Relaxed structures: GeSbTe3

The amount of As in a sheet of GeSbTe3 was varied, by putting it in place of one Ge atom in cells of 35 and 20 atoms. In each cell the atoms and the in-plane lattice relaxed.

A sheet of GeSbTe3, relaxed in r2SCAN (our DFT code):
5
Lattice="4.114 0 0 -2.057 3.5628 0 0 0 20.4793" pbc="T T F"
Te 2.057 1.188 6.608
Ge 0 0 8.088
Te 0 2.375 10.133
Sb 2.057 1.188 12.072
Te 0 0 13.88

A sheet of GeSbTe3, relaxed in PBEsol (our DFT code):
5
Lattice="4.0534 0 0 -2.0267 3.5103 0 0 0 20.4793" pbc="T T F"
Te 2.027 1.17 6.633
Ge 0 0 8.134
Te 0 2.34 10.096
Sb 2.027 1.17 12.05
Te 0 0 13.867

A sheet of GeSbTe3, relaxed in LDA (VASP):
5
Lattice="4.0301 0 0 -2.015 3.4901 0 0 0 20.4793" pbc="T T F"
Te 2.015 1.163 6.644
Ge 0 0 8.146
Te 0 2.327 10.091
Sb 2.015 1.163 12.042
Te 0 0 13.859

A sheet of GeSbTe3, relaxed in r2SCAN+SOC (our DFT code):
5
Lattice="4.1156 0 0 -2.0578 3.5642 0 0 0 20.4793" pbc="T T F"
Te 2.058 1.188 6.599
Ge 0 0 8.082
Te 0 2.376 10.13
Sb 2.058 1.188 12.078
Te 0 0 13.892

A sheet of GeSbTe3, relaxed in HISS (our DFT code):
5
Lattice="4.0707 0 0 -2.0354 3.5253 0 0 0 20.4793" pbc="T T F"
Te 2.035 1.175 6.615
Ge 0 0 8.074
Te 0 2.35 10.159
Sb 2.035 1.175 12.073
Te 0 0 13.859

A sheet of GeSbTe3, relaxed in HSE06 (our DFT code):
5
Lattice="4.0794 0 0 -2.0397 3.5329 0 0 0 20.4793" pbc="T T F"
Te 2.04 1.178 6.607
Ge 0 0 8.087
Te 0 2.355 10.14
Sb 2.04 1.178 12.073
Te 0 0 13.874

As substituting for Ge in a sheet of GeSbTe3, 14.3% As, relaxed in r2SCAN (our DFT code):
35
Lattice="10.3145 -3.573 0 -2.0629 10.7191 0 0 0 20.4793" pbc="T T F"
Te 8.271 -2.383 6.628
Te 2.053 1.174 6.628
Te 6.189 1.191 6.604
Te -0.001 4.766 6.622
Te 4.124 4.762 6.622
Te 8.242 4.781 6.628
Te 2.065 8.337 6.622
As 0 0 8.056
Ge 4.148 -0.015 8.113
Ge 8.253 0.026 8.113
Ge 2.056 3.59 8.123
Ge 6.165 3.561 8.113
Ge 0.018 7.144 8.123
Ge 4.115 7.131 8.123
Te 6.202 -1.193 10.127
Te -0.006 2.377 10.116
Te 4.117 2.371 10.127
Te 8.247 2.395 10.127
Te 2.063 5.955 10.127
Te 6.196 5.953 10.116
Te -0.001 9.535 10.116
Sb 8.257 -2.384 12.065
Sb 2.058 1.188 12.065
Sb 6.189 1.191 12.075
Sb -0.006 4.761 12.062
Sb 4.132 4.76 12.062
Sb 8.251 4.77 12.065
Sb 2.063 8.344 12.062
Te 0 0 13.873
Te 4.117 0.006 13.868
Te 8.251 -0.011 13.868
Te 2.079 3.582 13.853
Te 6.198 3.577 13.868
Te -0.001 7.127 13.853
Te 4.11 7.156 13.853

As substituting for Ge in a sheet of GeSbTe3, 14.3% As, relaxed in PBEsol (our DFT code):
35
Lattice="10.1683 -3.5224 0 -2.0337 10.5672 0 0 0 20.4793" pbc="T T F"
Te 6.101 1.174 6.631
Te 0.005 4.689 6.648
Te 4.071 4.704 6.648
Te 2.025 8.219 6.648
Te 8.15 -2.349 6.664
Te 2.026 1.161 6.664
Te 8.127 4.71 6.664
As 0 0 8.146
Ge 4.085 -0.01 8.151
Ge 8.135 0.02 8.151
Ge 2.038 3.534 8.161
Ge 6.083 3.512 8.151
Ge 0.008 7.036 8.161
Ge 4.056 7.042 8.161
Te 6.114 -1.175 10.09
Te -0.004 2.345 10.075
Te 4.06 2.338 10.09
Te 8.129 2.36 10.09
Te 2.034 5.871 10.098
Te 6.106 5.869 10.075
Te -0.001 9.398 10.075
Sb 8.139 -2.35 12.04
Sb 2.03 1.171 12.04
Sb -0.006 4.696 12.043
Sb 4.071 4.692 12.043
Sb 8.134 4.701 12.04
Sb 2.036 8.224 12.043
Sb 6.101 1.174 12.052
Te 2.05 3.53 13.838
Te -0.002 7.027 13.838
Te 4.053 7.055 13.838
Te 0 0 13.853
Te 4.059 0.008 13.853
Te 8.132 -0.011 13.853
Te 6.112 3.526 13.853

As substituting for Ge in a sheet of GeSbTe3, 14.3% As, relaxed in HISS (our DFT code):
35
Lattice="10.2146 -3.5384 0 -2.0429 10.6153 0 0 0 20.4793" pbc="T T F"
Te 8.206 -2.362 6.626
Te 2.023 1.151 6.626
Te 6.129 1.179 6.613
Te -0.003 4.726 6.632
Te 4.08 4.712 6.632
Te 8.157 4.749 6.626
Te 2.051 8.255 6.632
As 0 0 7.978
Ge 4.112 -0.021 8.109
Ge 8.177 0.033 8.109
Ge 6.097 3.527 8.109
Ge 2.031 3.559 8.121
Ge 0.024 7.077 8.121
Ge 4.074 7.056 8.121
Te 2.043 5.897 10.149
Te 6.147 -1.185 10.157
Te 4.072 2.346 10.157
Te -0.011 2.353 10.154
Te 8.167 2.378 10.157
Te 6.139 5.891 10.154
Te 0 9.448 10.154
Sb 8.177 -2.364 12.07
Sb 2.036 1.178 12.07
Sb 6.129 1.179 12.078
Sb -0.006 4.708 12.054
Sb 4.098 4.718 12.054
Sb 8.174 4.725 12.07
Sb 2.037 8.267 12.054
Te 4.075 0.002 13.845
Te 8.176 -0.01 13.845
Te 2.058 3.55 13.829
Te 6.135 3.547 13.845
Te 0.002 7.058 13.829
Te 4.068 7.084 13.829
Te 0 0 13.858

As substituting for Ge in a sheet of GeSbTe3, 14.3% As, relaxed in HSE06 (our DFT code):
35
Lattice="10.2404 -3.5474 0 -2.0481 10.6421 0 0 0 20.4793" pbc="T T F"
Te 8.22 -2.365 6.639
Te 2.034 1.158 6.639
Te 6.144 1.182 6.615
Te 0.002 4.73 6.632
Te 4.095 4.732 6.632
Te 8.178 4.754 6.639
Te 2.047 8.275 6.632
As 0 0 8.047
Ge 4.12 -0.019 8.126
Ge 8.197 0.031 8.126
Ge 6.115 3.536 8.126
Ge 2.043 3.564 8.137
Ge 0.017 7.09 8.137
Ge 4.084 7.082 8.137
Te 6.164 -1.185 10.128
Te 4.084 2.349 10.128
Te -0.006 2.357 10.117
Te 8.185 2.383 10.128
Te 2.048 5.912 10.128
Te 6.154 5.91 10.117
Te -0.003 9.469 10.117
Sb 8.199 -2.368 12.063
Sb 2.042 1.178 12.063
Sb 6.144 1.182 12.077
Sb -0.006 4.723 12.05
Sb 4.106 4.728 12.05
Sb 8.192 4.737 12.063
Sb 2.045 8.286 12.05
Te 2.066 3.559 13.834
Te 0.001 7.073 13.834
Te 4.077 7.105 13.834
Te 0 0 13.863
Te 4.086 0.003 13.855
Te 8.195 -0.011 13.855
Te 6.152 3.555 13.855

As substituting for Ge in a sheet of GeSbTe3, 25% As, relaxed in r2SCAN (our DFT code):
20
Lattice="8.2488 0 0 -4.1244 7.1436 0 0 0 20.4793" pbc="T T F"
Te 2.042 1.179 6.599
Te 6.207 1.179 6.599
Te 0 4.762 6.615
Te 4.124 4.786 6.599
As 0 0 8.027
Ge -2.043 3.583 8.122
Ge 2.043 3.583 8.122
Ge 0 7.121 8.122
Te 0 2.371 10.124
Te 4.124 2.381 10.129
Te -2.071 5.958 10.124
Te 2.071 5.958 10.124
Sb 2.063 1.191 12.072
Sb 6.186 1.191 12.072
Sb 0 4.762 12.096
Sb 4.124 4.762 12.072
Te 0 0 13.872
Te -2.057 3.575 13.879
Te 2.057 3.575 13.879
Te 0 7.138 13.879

As substituting for Ge in a sheet of GeSbTe3, 25% As, relaxed in PBEsol (our DFT code):
20
Lattice="8.1285 0 0 -4.0643 7.0395 0 0 0 20.4793" pbc="T T F"
Te 2.01 1.16 6.633
Te 6.118 1.16 6.633
Te 0 4.693 6.636
Te 4.064 4.719 6.633
As 0 0 8.129
Ge -2.022 3.526 8.148
Ge 2.022 3.526 8.148
Ge 0 7.028 8.148
Te 0 2.341 10.086
Te 4.064 2.346 10.085
Te -2.037 5.869 10.086
Te 2.037 5.869 10.086
Sb 2.032 1.173 12.042
Sb 6.097 1.173 12.042
Sb 4.064 4.694 12.042
Sb 0 4.693 12.093
Te 0 0 13.852
Te 4.064 0.002 13.865
Te 2.034 3.519 13.865
Te 6.095 3.519 13.865

As substituting for Ge in a sheet of GeSbTe3, 25% As, relaxed in LDA (VASP):
20
Lattice="8.0797 0 0 -4.0399 6.9973 0 0 0 20.4793" pbc="T T F"
Te 1.999 1.154 6.642
Te 6.081 1.154 6.642
Te 0 4.665 6.644
Te 4.04 4.689 6.642
As 0 0 8.146
Ge -2.011 3.504 8.155
Ge 2.011 3.504 8.155
Ge 0 6.987 8.155
Te 0 2.329 10.083
Te 4.04 2.332 10.079
Te -2.023 5.833 10.083
Te 2.023 5.833 10.083
Sb 2.02 1.166 12.033
Sb 6.06 1.166 12.033
Sb 4.04 4.665 12.033
Sb 0 4.665 12.091
Te 0 0 13.844
Te 4.04 0.005 13.86
Te 2.024 3.496 13.86
Te 6.055 3.496 13.86

As substituting for Ge in a sheet of GeSbTe3, 25% As, relaxed in r2SCAN+SOC (our DFT code):
20
Lattice="8.2552 0 0 -4.1276 7.1492 0 0 0 20.4793" pbc="T T F"
Te 2.045 1.181 6.592
Te 6.21 1.181 6.592
Te 0 4.766 6.611
Te 4.128 4.787 6.592
As 0 0 8.009
Ge -2.044 3.586 8.122
Ge 2.044 3.586 8.122
Ge 0 7.126 8.122
Te 0 2.373 10.122
Te 4.128 2.383 10.129
Te -2.073 5.963 10.122
Te 2.073 5.963 10.122
Sb 2.064 1.192 12.079
Sb 6.191 1.192 12.079
Sb 0 4.766 12.092
Sb 4.128 4.766 12.079
Te 0 0 13.884
Te -2.058 3.578 13.886
Te 2.058 3.578 13.886
Te 0 7.142 13.886

As substituting for Ge in a sheet of GeSbTe3, 25% As, relaxed in HISS (our DFT code):
20
Lattice="8.1679 0 0 -4.084 7.0736 0 0 0 20.4793" pbc="T T F"
Te 2.016 1.164 6.593
Te 6.152 1.164 6.593
Te 0 4.716 6.629
Te 4.084 4.746 6.593
As 0 0 7.936
Ge -2.014 3.553 8.132
Ge 2.014 3.553 8.132
Ge 0 7.041 8.132
Te 0 2.343 10.156
Te 4.084 2.358 10.167
Te -2.055 5.902 10.156
Te 2.055 5.902 10.156
Sb 0 4.716 12.049
Sb 2.046 1.181 12.09
Sb 6.122 1.181 12.09
Sb 4.084 4.711 12.09
Te 0 0 13.864
Te -2.029 3.544 13.854
Te 2.029 3.544 13.854
Te 0 7.059 13.854

As substituting for Ge in a sheet of GeSbTe3, 25% As, relaxed in HSE06 (our DFT code):
20
Lattice="8.1866 0 0 -4.0933 7.0898 0 0 0 20.4793" pbc="T T F"
Te 2.021 1.167 6.602
Te 6.166 1.167 6.602
Te 0 4.727 6.622
Te 4.093 4.756 6.602
As 0 0 8.003
Ge -2.024 3.558 8.138
Ge 2.024 3.558 8.138
Ge 0 7.064 8.138
Te 0 2.348 10.128
Te 4.093 2.363 10.135
Te -2.06 5.916 10.128
Te 2.06 5.916 10.128
Sb 2.048 1.182 12.077
Sb 6.139 1.182 12.077
Sb 0 4.727 12.068
Sb 4.093 4.725 12.077
Te 0 0 13.867
Te -2.036 3.551 13.864
Te 2.036 3.551 13.864
Te 0 7.078 13.864
